Computed properties of IrNi6AgAl8 (Cmmm)

IrNi6AgAl8 was modelled from PtNi6AgAl8 (Cmmm; itself made from PtNi3Al4 by substitution) by replacing Pt by Ir.

How was it computed?
Structure relaxed by PBEsol in the program VASP. Relaxed separately: the machine-learned potential PET-OMat-S.

Computing times, on virtual CPUs of a shared Intel Xeon server
Method | k-points | One run
PBEsol (VASP) | 10×5×5 | 2.3 min on 4 CPUs
r2SCAN (VASP) | 10×5×5 | 5 min on 6 CPUs
PET-OMat-S | n/a | under 1 s on 1 CPU
One run is the wall time to compute the 16-atom cell from scratch, at fixed geometry with those k-points, plus any analysis of its bands, orbitals and charges, which differs between methods.

The properties listed below are for a state with no moment on Ni. The density of states is a broadened average over interpolated bands, and can be 20% or more from the value at the Fermi level itself.

Where are the atoms?
data_IrNi6AgAl8
_symmetry_space_group_name_H-M 'Cmmm'
_symmetry_Int_Tables_number 65
_cell_length_a 5.807
_cell_length_b 23.811
_cell_length_c 2.877
_cell_angle_alpha 90
_cell_angle_beta 90
_cell_angle_gamma 90
loop_
_atom_site_label
_atom_site_fract_x
_atom_site_fract_y
_atom_site_fract_z
Al1 0.2385 0.0715 0
Al2 0.2522 0.1904 0
Ni1 0 0.1322 0.5
Ni2 0 0.2501 0.5
Ni3 0 0.3712 0.5
Ag1 0 0.5 0.5
Ir1 0 0 0.5

What does the calculation predict?
Method | Formation energy (eV/atom) | Volume per atom (Å³) | Bulk modulus (GPa) | Density of states within 0.4 eV of E_F (states/eV per atom)
PBEsol | −0.626 | 12.43 | n/a | 0.40
PET-OMat-S | −0.601 | 12.76 | 156 | n/a

It has no band gap in PBEsol.

What is known of its stability?
At 0 K, PET-OMat-S finds no imaginary vibration in a supercell of 32 atoms.